Li2SbAsO6 (R-3)

Li2SbAsO6 was built from LiAsO3 (R-3) by replacing 50% of the As by Sb in an ordered pattern, then rearranging the Sb and As atoms into a pattern of space group R-3.

Method
VASP relaxed the cell in r2SCAN, with PBE PAW potentials (Li_sv, O, As, Sb), a 520 eV cutoff, Gaussian smearing of 0.02 eV. That geometry also served for the hybrid HSE06 (VASP). A copy was also relaxed with PBEsol (Quantum ESPRESSO).

Computing times, on virtual CPUs of a shared Intel Xeon server
Method | k-points | One run
r2SCAN (VASP) | 5×5×5 | not given
PBEsol (Quantum ESPRESSO) | 5×5×5 | 4.2 min on 8 CPUs
SCAN (VASP) | 5×5×5 | not given
HSE06 (VASP) | 3×3×3 | not given
One run is the wall time to compute the 20-atom cell from scratch, at fixed geometry with those k-points, plus any analysis of its bands, orbitals and charges, which differs between methods.

A machine-learned potential finds that this structure, once disturbed, distorts and gains at least 16 meV per atom.

Structure
data_Li2SbAsO6
_symmetry_space_group_name_H-M 'R-3'
_symmetry_Int_Tables_number 148
_cell_length_a 5.022
_cell_length_b 5.022
_cell_length_c 28.652
_cell_angle_alpha 90
_cell_angle_beta 90
_cell_angle_gamma 120
loop_
_atom_site_label
_atom_site_fract_x
_atom_site_fract_y
_atom_site_fract_z
Li1 0 0 0.3111
Li2 0 0 0.1805
O1 0.3808 0.0309 0.2115
O2 0.0319 0.3229 0.0477
Sb1 0 0 0.4215
As1 0 0 0.0817

Sb has 6 O at 1.97 to 2.00 Å; As has 6 O at 1.83 to 1.87 Å.

Properties
Property | Method and value
Band gap (eV) | r2SCAN gives 4.01, HSE06 gives 5.17, PBEsol gives 3.21
Formation energy (eV/atom) | r2SCAN gives −1.826, PBEsol gives −1.663
Volume per atom (Å³) | r2SCAN gives 10.43, PBEsol gives 10.60
Harmonic-mean electron mass (m_e) | r2SCAN gives 0.486

In r2SCAN the gap is indirect; the valence edge is mainly O p; the conduction edge is mainly O p and O s.

Stability
At 0 K, the machine-learned potential SevenNet-l3i5 finds it unstable against strain.